Crystal record: BaPbZrSnO6 (P4mm)

BaPbZrSnO6 was derived from BaPbZrTiO6 (P4mm) by replacing Ti by Sn.

PBE: plane-wave DFT (VASP), gave the structure
SevenNet-0: machine-learned potential, relaxed for itself
r2SCAN: meta-GGA DFT (VASP), at the PBE geometry

Computing times, on virtual CPUs of a shared server
Method | k-points | One run
PBE (VASP) | 8×8×4 | 4.3 min on 1 CPU
r2SCAN (VASP) | 8×8×4 | 3.1 min on 2 CPUs
SevenNet-0 | n/a | under 1 s on 1 CPU
One run is the wall time to compute the 10-atom cell from scratch, at fixed geometry with those k-points, plus any analysis of its bands, orbitals and charges, which differs between methods.

A machine-learned potential finds that this structure, once disturbed, distorts and gains at least 9 meV per atom. Spin-orbit coupling is left out of the properties listed below, though the crystal holds Pb.

The crystal is tetragonal (P4mm). Its primitive cell in POSCAR format:
BaPbZrSnO6
1.0
0 -2.9674 2.9674
0 2.9674 2.9674
-8.3593 0 0
O Sn Zr Ba Pb
6 1 1 1 1
Direct
0.5 0 0.2842
0.5 0 0.7907
0 0.5 0.2842
0 0.5 0.7907
0.5 0.5 0.0225
0.5 0.5 0.5318
0.5 0.5 0.7757
0.5 0.5 0.2672
0 0 0.5136
0 0 0.9993

Zr has 6 O at 2.05 to 2.21 Å; Sn has 6 O at 2.04 to 2.10 Å.

At 0 K, SevenNet-0 finds it unstable, with imaginary vibration at the zone centre (down to 64i cm⁻¹).

Property | PBE | SevenNet-0 | r2SCAN
Band gap (eV) | 2.14 | n/a | 2.67
Formation energy (eV/atom) | −2.335 | −2.340 | n/a
Volume per atom (Å³) | 14.72 | 14.84 | n/a
Harmonic-mean electron mass (m_e) | 0.436 | n/a | n/a

In PBE the gap is indirect; the valence edge is mainly O p; the conduction edge is mainly Sn s and O p.